Crystal record: TiMnRhPb (F-43m)

This crystal was derived from TiMnRhGe (F-43m) by replacing Ge by Pb.

Structure relaxed by r2SCAN in our DFT code. Also run on that structure: RPA@r2SCAN (VASP). Relaxed separately: PBEsol (our DFT code).

Computing times, on virtual CPUs of a shared AMD EPYC server
Method | k-points | One run
r2SCAN (our DFT code) | 12×12×12 | 32 s on 1 CPU
r2SCAN (VASP) | 12×12×12 | not given
PBEsol (our DFT code) | 12×12×12 | 25 s on 1 CPU
SCAN (VASP) | 12×12×12 | not given
HSE06 (our DFT code) | 11×11×11 | 31 s on 8 CPUs
HISS (our DFT code) | 11×11×11 | 32 s on 8 CPUs
RPA@r2SCAN (VASP) | n/a | not given
One run is the wall time to compute the 4-atom cell from scratch, at fixed geometry with those k-points, plus any analysis of its bands, orbitals and charges, which differs between methods. The RPA's time for a cell covers about twenty starts of its program, on the primitive cell and several k-meshes, which count as one run.

The properties listed below are for a state with no moment on Mn. The formation energy's elemental references include antiferromagnetic fcc Mn. The RPA's numerical error is about 5 meV per atom in a crystal with a clear gap and 15 in one without, or at times three times that, so it doesn't resolve smaller differences. Its formation energies count from magnetic elements whose own energies can be 0.1 to 0.2 eV per atom off. The density of states is a broadened average over interpolated bands, and can be 20% or more from the value at the Fermi level itself.

Cubic, F-43m (No. 216), with a = 6.268 Å
Ti 4a (0, 0, 0)
Mn 4c (1/4, 1/4, 1/4)
Pb 4b (0, 0, 1/2)
Rh 4d (1/4, 1/4, 3/4)

Formation energy (eV/atom): r2SCAN gives −0.068, PBEsol gives −0.114, RPA@r2SCAN gives −0.177
Volume per atom (Å³): r2SCAN gives 15.39, PBEsol gives 15.11
Bulk modulus (GPa): PBEsol gives 189
Density of states at E_F (states/eV per atom): r2SCAN gives 0.16, PBEsol gives 0.44
Shear modulus (GPa): PBEsol gives 76
Debye temperature from elasticity (K): PBEsol gives 349

It has no band gap in r2SCAN, and the states at the Fermi level are mainly Rh d, Mn d and Ti d. The machine-learned potential MACE-MPA-0 disagrees on the shear modulus, giving 36 GPa. The hybrid HISS in our DFT code disagrees on the shear modulus, giving 104 GPa.

At 0 K, r2SCAN finds no imaginary vibration at the zone centre.